Relaxed structures: Hg2ZnTe3

In Hg2ZnTe3, one Hg atom in 8 was replaced by Al or Ag. All runs used one cell of 24 atoms, in which the atoms and the lattice relaxed.

Al substituting for Hg in Hg2ZnTe3 (C2), 1 in 8, relaxed in PBEsol:
24
Lattice="7.4691 4.5312 0.1407 -7.3694 4.3721 -0.0654 0.1718 4.5315 10.243" pbc="T T T"
Te 0.137 1.814 0.149
Te 3.809 4.172 0.093
Te -3.646 4.282 0.112
Hg 2.663 6.107 1.739
Hg -1.174 3.637 1.756
Al -5.256 5.512 1.832
Hg -1.136 8.068 1.761
Te 1.97 3.289 3.47
Te -1.762 5.657 3.511
Te 5.555 5.649 3.642
Te 1.841 7.952 3.64
Zn 0.217 10.863 5.044
Zn -3.53 8.554 5.098
Zn 3.859 8.826 5.072
Zn -0.284 5.779 5.678
Te 2.143 5.702 6.612
Te 5.847 7.96 6.575
Te 2.117 10.079 6.721
Te -1.578 7.886 6.769
Hg -5.768 8.082 8.385
Hg -2.574 6.025 8.451
Hg 1.537 8.157 8.639
Hg -2.15 10.62 8.653
Te 0.349 10.916 10.251

Ag substituting for Hg in Hg2ZnTe3 (C2), 1 in 8, relaxed in PBEsol:
24
Lattice="7.3761 4.5503 0.1409 -7.3759 4.5462 -0.0763 0.1344 4.6179 10.0232" pbc="T T T"
Te -3.699 4.277 0
Te 0.085 1.991 0.092
Te 3.694 4.246 0.104
Te 0.01 6.538 0.055
Hg -1.264 3.728 1.715
Ag -5.087 5.846 1.702
Hg -1.25 8.278 1.754
Hg 2.361 5.9 1.854
Te 1.854 3.356 3.479
Te -1.901 5.73 3.462
Te 1.831 8.007 3.529
Te 5.494 5.712 3.605
Zn 0.054 6.567 5.008
Zn -3.65 8.805 4.995
Zn 3.761 8.837 5.111
Zn 0.059 11.174 5.052
Te -1.642 8.019 6.524
Te 2.031 5.758 6.55
Te 5.732 8.037 6.648
Te 2.027 10.297 6.579
Hg -5.911 8.297 8.241
Hg 1.414 8.301 8.333
Hg -2.338 10.597 8.302
Hg -2.319 6.137 8.377
